Crystal record: In3Ga2P3Sb2 (R3m)

The starting structure is that of InP (F-43m), with 2/5 of the P replaced by Sb and 2/5 of the In replaced by Ga in one ordered arrangement.

r2SCAN: meta-GGA DFT (our DFT code), gave the structure
PBEsol: plane-wave DFT (our DFT code), relaxed for itself

Computing times, on virtual CPUs of a shared AMD EPYC server
Method | k-points | One run
r2SCAN (our DFT code) | 7×7×7 | 2.1 min on 1 CPU
PBEsol (our DFT code) | 7×7×7 | 93 s on 1 CPU
r2SCAN+D3(BJ)+SOC (our DFT code) | 7×7×7 | 1.9 min on 4 CPUs
MS-PBEl (VASP) | 7×7×7 | not given
HSE06 (our DFT code) | 4×4×4 | 2.2 min on 2 CPUs
PBEsol0+SOC (our DFT code) | 4×4×4 | 3.4 min on 16 CPUs
One run is the wall time to compute the 10-atom cell from scratch, at fixed geometry with those k-points, plus any analysis of its bands, orbitals and charges, which differs between methods. Semilocal runs correct the energies, forces and stresses of HSE06 (our DFT code) and PBEsol0+SOC (our DFT code) for a coarse k-mesh, and a single run's time leaves them out.

The formation energy's elemental references include orthorhombic P. The hardness isn't simulated, but is estimated as 0.151 times the shear modulus, by Teter's empirical rule. In tests on known covalent crystals, that was typically within 20% of the measured hardness, and at times 50% off. It leaves out the hardening of real samples by alloying, dopants and other defects.

Property | Method and value
Formation energy (eV/atom) | r2SCAN gives −0.232, PBEsol gives −0.101
Volume per atom (Å³) | r2SCAN gives 27.02, PBEsol gives 26.63
Bulk modulus (GPa) | PBEsol gives 57
Vickers hardness estimate (GPa) | PBEsol gives 4.3

It has no band gap in r2SCAN. It has none in HSE06 either. The machine-learned potential PET-OMat-S+D3(BJ) disagrees on the Vickers hardness estimate, giving 3.2 GPa.

At 0 K, r2SCAN finds no imaginary vibration at the zone centre, though the machine-learned potential PET-OMat-S+D3(BJ) finds a vibration that is very soft or unstable.

The crystal is trigonal (R3m). Its primitive cell in fractional coordinates:
a, b, c = 4.225, 4.225, 17.648 Å; α, β, γ = 96.87°, 96.87°, 60°
P 0.9589 0.9589 0.8766
P 0.7411 0.7411 0.2233
P 0.3499 0.3499 0.0497
Ga 0.0041 0.0041 0.0123
Ga 0.3951 0.3951 0.1852
In 0.6098 0.6098 0.8295
In 0.1994 0.1994 0.5981
In 0.7895 0.7895 0.3685
Sb 0.556 0.556 0.6679
Sb 0.1463 0.1463 0.4389